CdSc2CSn (P4/mmm)

This crystal was derived from MgSc2CSn (P4/mmm) by replacing Mg by Cd.

VASP relaxed the cell in PBEsol, with PBE PAW potentials (C, Sc_sv, Cd, Sn_d), a 520 eV cutoff, Gaussian smearing of 0.1 eV. That geometry also served for the hybrid HSE06 (VASP). A copy was also relaxed with the machine-learned potential MACE-MPA-0 and r2SCAN (VASP).

Computing times, on virtual CPUs of a shared Intel Xeon server
Method | k-points | One run
PBEsol (VASP) | 8×8×8 | 97 s on 1 CPU
r2SCAN (VASP) | 8×8×8 | 2.9 min on 4 CPUs
HSE06 (VASP) | 8×8×8 | 16 min on 16 CPUs
HSE12s (VASP) | 8×8×8 | 15 min on 16 CPUs
MACE-MPA-0 | n/a | under 1 s on 1 CPU
One run is the wall time to compute the 5-atom cell from scratch, at fixed geometry with those k-points, plus any analysis of its bands, orbitals and charges, which differs between methods. HSE06 (VASP) takes its exact exchange from every second k-point along each axis. HSE12s (VASP) takes its exact exchange from every second k-point along each axis.

The formation energy's elemental references include diamond-cubic C. HSE06 tends to make a metal's bands too wide and its moments too large, so a GGA is often nearer to measurement. The density of states is a broadened average over interpolated bands, and can be 20% or more from the value at the Fermi level itself.

The crystal is tetragonal (P4/mmm). Its primitive cell in fractional coordinates:
a, b, c = 4.522, 4.522, 4.454 Å; α, β, γ = 90°, 90°, 90°
C 0 0 0.5
Cd 0 0 0
Sc 0 0.5 0.5
Sc 0.5 0 0.5
Sn 0.5 0.5 0

At 0 K, PBEsol finds no imaginary vibration at the zone centre, though MACE-MPA-0 finds it unstable, with imaginary vibration at the zone centre (down to 44i cm⁻¹).

Property | Method and value
Formation energy (eV/atom) | PBEsol gives −0.396, MACE-MPA-0 gives −0.356, r2SCAN gives −0.449
Volume per atom (Å³) | PBEsol gives 18.22, MACE-MPA-0 gives 18.48, r2SCAN gives 18.82
Bulk modulus (GPa) | PBEsol gives 100, MACE-MPA-0 gives 82, r2SCAN gives 98
Density of states at E_F (states/eV per atom) | PBEsol gives 0.27, HSE06 gives 0.16, r2SCAN gives 0.23
Shear modulus (GPa) | PBEsol gives 65, MACE-MPA-0 gives 55, r2SCAN gives 64
Debye temperature from elasticity (K) | PBEsol gives 409, MACE-MPA-0 gives 379, r2SCAN gives 410
Highest phonon at Γ (cm⁻¹) | PBEsol gives 589, MACE-MPA-0 gives 495

It has no band gap in PBEsol. It has none in HSE06 or HSE12s either.